Relaxed structures: Ta3Nb4Mn

Films of Ta3Nb4Mn with (110) faces were cut to different thicknesses. Each has the bulk's composition, and bare surfaces. The in-plane lattice was held at the bulk's, and all atoms relaxed.

Ta3Nb4Mn (P4/mmm), relaxed in PBEsol:
{"group": "P4/mmm", "cell": {"a": 3.202, "c": 12.995}, "sites": [["Mn", "1b", 0, 0, 0.5], ["Nb", "2h", 0.5, 0.5, 0.13], ["Nb", "2h", 0.5, 0.5, 0.3871], ["Ta", "1a", 0, 0, 0], ["Ta", "2g", 0, 0, 0.2566]]}

Ta3Nb4Mn (P4/mmm), relaxed in r2SCAN+rVV10:
{"group": "P4/mmm", "cell": {"a": 3.213, "c": 13.13}, "sites": [["Mn", "1b", 0, 0, 0.5], ["Nb", "2h", 0.5, 0.5, 0.1299], ["Nb", "2h", 0.5, 0.5, 0.3877], ["Ta", "1a", 0, 0, 0], ["Ta", "2g", 0, 0, 0.2564]]}

The (110) surface of Ta3Nb4Mn (P4/mmm), 4.5 Å film, spin-polarized, relaxed in r2SCAN:
16
Lattice="13.1734 0 0 0 4.5557 0 0 0 15.2643" pbc="T T F"
Nb 1.709 0 6.487
Nb 4.988 0 6.466
Nb 8.185 0 6.466
Nb 11.464 0 6.487
Ta 0 2.278 6.649
Ta 3.348 2.278 6.609
Ta 9.826 2.278 6.609
Mn 6.587 2.278 6.715
Mn 6.587 0 8.549
Ta 0 0 8.616
Ta 3.348 0 8.656
Ta 9.826 0 8.656
Nb 1.709 2.278 8.778
Nb 4.988 2.278 8.798
Nb 8.185 2.278 8.798
Nb 11.464 2.278 8.778

The (110) surface of Ta3Nb4Mn (P4/mmm), 4.5 Å film, spin-polarized, relaxed in PBEsol:
16
Lattice="12.9953 0 0 0 4.5289 0 0 0 15.2643" pbc="T T F"
Nb 1.7 0 6.511
Nb 11.295 0 6.511
Nb 5.02 0 6.579
Nb 7.975 0 6.579
Ta 3.31 2.264 6.602
Ta 9.685 2.264 6.602
Ta 0 2.264 6.658
Mn 6.498 2.264 6.821
Mn 6.498 0 8.444
Ta 0 0 8.606
Ta 3.31 0 8.662
Ta 9.685 0 8.662
Nb 5.02 2.264 8.685
Nb 7.975 2.264 8.685
Nb 1.7 2.264 8.753
Nb 11.295 2.264 8.753

The (110) surface of Ta3Nb4Mn (P4/mmm), 6.8 Å film, spin-polarized, relaxed in r2SCAN:
24
Lattice="13.1734 0 0 0 4.5557 0 0 0 17.5285" pbc="T T F"
Nb 1.684 0 6.422
Nb 4.987 0 6.45
Nb 8.187 0 6.45
Nb 11.49 0 6.422
Ta 0 2.278 6.534
Ta 3.321 2.278 6.532
Ta 9.852 2.278 6.532
Mn 6.587 2.278 6.627
Ta 0 0 8.764
Ta 3.326 0 8.764
Mn 6.587 0 8.764
Ta 9.847 0 8.764
Nb 1.685 2.278 8.764
Nb 4.974 2.278 8.764
Nb 8.2 2.278 8.764
Nb 11.488 2.278 8.764
Mn 6.587 2.278 10.902
Ta 0 2.278 10.995
Ta 3.321 2.278 10.997
Ta 9.852 2.278 10.997
Nb 1.684 0 11.107
Nb 4.987 0 11.079
Nb 8.187 0 11.079
Nb 11.49 0 11.107

The (110) surface of Ta3Nb4Mn (P4/mmm), 6.8 Å film, spin-polarized, relaxed in PBEsol:
24
Lattice="12.9953 0 0 0 4.5289 0 0 0 17.5285" pbc="T T F"
Nb 1.689 0 6.443
Nb 11.306 0 6.443
Ta 3.284 2.264 6.54
Ta 9.711 2.264 6.54
Nb 5.038 0 6.601
Nb 7.957 0 6.601
Ta 0 2.264 6.551
Mn 6.498 2.264 6.799
Ta 0 0 8.764
Ta 3.281 0 8.764
Mn 6.498 0 8.764
Ta 9.715 0 8.764
Nb 1.671 2.264 8.764
Nb 4.992 2.264 8.764
Nb 8.004 2.264 8.764
Nb 11.324 2.264 8.764
Mn 6.498 2.264 10.729
Nb 5.038 0 10.928
Nb 7.957 0 10.928
Ta 0 2.264 10.978
Ta 3.284 2.264 10.989
Ta 9.711 2.264 10.989
Nb 1.689 0 11.086
Nb 11.306 0 11.086

The (110) surface of Ta3Nb4Mn (P4/mmm), 9.1 Å film, relaxed in r2SCAN:
32
Lattice="13.1734 0 0 0 4.5557 0 0 0 19.7928" pbc="T T F"
Nb 1.723 0 6.46
Nb 11.45 0 6.46
Nb 5.133 0 6.625
Nb 8.04 0 6.625
Ta 0 2.278 6.566
Ta 3.381 2.278 6.577
Ta 9.792 2.278 6.577
Mn 6.587 2.278 6.872
Ta 0 0 8.701
Ta 3.331 0 8.724
Mn 6.587 0 8.745
Ta 9.843 0 8.724
Nb 1.688 2.278 8.73
Nb 11.485 2.278 8.73
Nb 5.084 2.278 8.792
Nb 8.09 2.278 8.792
Nb 5.084 0 11.001
Nb 8.09 0 11.001
Mn 6.587 2.278 11.048
Nb 1.688 0 11.062
Nb 11.485 0 11.062
Ta 0 2.278 11.092
Ta 3.331 2.278 11.069
Ta 9.843 2.278 11.069
Mn 6.587 0 12.921
Ta 0 0 13.227
Ta 3.381 0 13.216
Ta 9.792 0 13.216
Nb 5.133 2.278 13.168
Nb 8.04 2.278 13.168
Nb 1.723 2.278 13.333
Nb 11.45 2.278 13.333

The (110) surface of Ta3Nb4Mn (P4/mmm), 9.1 Å film, relaxed in PBEsol:
32
Lattice="12.9953 0 0 0 4.5289 0 0 0 19.7928" pbc="T T F"
Nb 1.696 0 6.482
Nb 11.3 0 6.482
Nb 5.055 0 6.64
Nb 7.941 0 6.64
Ta 0 2.264 6.574
Ta 3.341 2.264 6.576
Ta 9.654 2.264 6.576
Mn 6.498 2.264 6.887
Ta 0 0 8.711
Ta 3.287 0 8.735
Mn 6.498 0 8.748
Ta 9.709 0 8.735
Nb 1.671 2.264 8.735
Nb 11.324 2.264 8.735
Nb 5.004 2.264 8.797
Nb 7.991 2.264 8.797
Nb 5.004 0 10.996
Nb 7.991 0 10.996
Mn 6.498 2.264 11.044
Nb 1.671 0 11.058
Nb 11.324 0 11.058
Ta 0 2.264 11.082
Ta 3.287 2.264 11.057
Ta 9.709 2.264 11.057
Mn 6.498 0 12.906
Ta 0 0 13.219
Ta 3.341 0 13.217
Ta 9.654 0 13.217
Nb 5.055 2.264 13.153
Nb 7.941 2.264 13.153
Nb 1.696 2.264 13.31
Nb 11.3 2.264 13.31

The (110) surface of Ta3Nb4Mn (P4/mmm), 11.3 Å film, relaxed in r2SCAN:
40
Lattice="13.1734 0 0 0 4.5557 0 0 0 22.0571" pbc="T T F"
Nb 1.725 0 6.416
Nb 11.448 0 6.416
Ta 0 2.278 6.505
Nb 5.134 0 6.628
Nb 8.039 0 6.628
Ta 3.375 2.278 6.557
Ta 9.798 2.278 6.557
Mn 6.587 2.278 6.878
Ta 0 0 8.656
Ta 3.339 0 8.727
Ta 9.834 0 8.727
Nb 1.697 2.278 8.714
Nb 11.477 2.278 8.714
Mn 6.587 0 8.801
Nb 5.086 2.278 8.812
Nb 8.088 2.278 8.812
Nb 1.671 0 11.029
Nb 5.085 0 11.029
Nb 8.089 0 11.029
Nb 11.502 0 11.029
Ta 0 2.278 11.029
Ta 3.319 2.278 11.029
Mn 6.587 2.278 11.029
Ta 9.855 2.278 11.029
Nb 5.086 2.278 13.245
Nb 8.088 2.278 13.245
Ta 3.339 0 13.33
Mn 6.587 0 13.256
Ta 9.834 0 13.33
Nb 1.697 2.278 13.343
Nb 11.477 2.278 13.343
Ta 0 0 13.402
Mn 6.587 2.278 15.179
Nb 5.134 0 15.429
Nb 8.039 0 15.429
Ta 3.375 2.278 15.5
Ta 9.798 2.278 15.5
Nb 1.725 0 15.641
Nb 11.448 0 15.641
Ta 0 2.278 15.552

The (110) surface of Ta3Nb4Mn (P4/mmm), 11.3 Å film, relaxed in PBEsol:
40
Lattice="12.9953 0 0 0 4.5289 0 0 0 22.0571" pbc="T T F"
Nb 1.698 0 6.457
Nb 11.297 0 6.457
Ta 0 2.264 6.526
Ta 3.336 2.264 6.57
Ta 9.659 2.264 6.57
Nb 5.055 0 6.655
Nb 7.94 0 6.655
Mn 6.498 2.264 6.902
Ta 0 0 8.681
Ta 3.296 0 8.747
Ta 9.699 0 8.747
Nb 1.675 2.264 8.726
Nb 11.321 2.264 8.726
Mn 6.498 0 8.812
Nb 5.008 2.264 8.822
Nb 7.987 2.264 8.822
Nb 1.652 0 11.029
Nb 5.012 0 11.029
Nb 7.983 0 11.029
Nb 11.343 0 11.029
Ta 0 2.264 11.029
Ta 3.284 2.264 11.029
Mn 6.498 2.264 11.029
Ta 9.711 2.264 11.029
Mn 6.498 0 13.245
Nb 5.008 2.264 13.235
Nb 7.987 2.264 13.235
Ta 3.296 0 13.31
Ta 9.699 0 13.31
Nb 1.675 2.264 13.331
Nb 11.321 2.264 13.331
Ta 0 0 13.376
Mn 6.498 2.264 15.155
Nb 5.055 0 15.402
Nb 7.94 0 15.402
Ta 0 2.264 15.531
Ta 3.336 2.264 15.487
Ta 9.659 2.264 15.487
Nb 1.698 0 15.6
Nb 11.297 0 15.6

The (110) surface of Ta3Nb4Mn (P4/mmm), 11.3 Å film, relaxed in r2SCAN+rVV10:
40
Lattice="13.13 0 0 0 4.5434 0 0 0 22.0571" pbc="T T F"
Nb 1.719 0 6.421
Nb 11.411 0 6.421
Ta 0 2.272 6.511
Nb 5.115 0 6.631
Nb 8.015 0 6.631
Ta 3.366 2.272 6.561
Ta 9.764 2.272 6.561
Mn 6.565 2.272 6.882
Ta 0 0 8.662
Ta 3.328 0 8.733
Ta 9.802 0 8.733
Nb 1.691 2.272 8.72
Nb 11.439 2.272 8.72
Mn 6.565 0 8.808
Nb 5.068 2.272 8.817
Nb 8.062 2.272 8.817
Nb 1.664 0 11.029
Nb 5.067 0 11.029
Nb 8.063 0 11.029
Nb 11.466 0 11.029
Ta 0 2.272 11.029
Ta 3.308 2.272 11.029
Mn 6.565 2.272 11.029
Ta 9.822 2.272 11.029
Mn 6.565 0 13.249
Nb 5.068 2.272 13.24
Nb 8.062 2.272 13.24
Ta 3.328 0 13.324
Ta 9.802 0 13.324
Nb 1.691 2.272 13.337
Nb 11.439 2.272 13.337
Ta 0 0 13.395
Mn 6.565 2.272 15.176
Nb 5.115 0 15.426
Nb 8.015 0 15.426
Ta 0 2.272 15.546
Ta 3.366 2.272 15.496
Ta 9.764 2.272 15.496
Nb 1.719 0 15.636
Nb 11.411 0 15.636
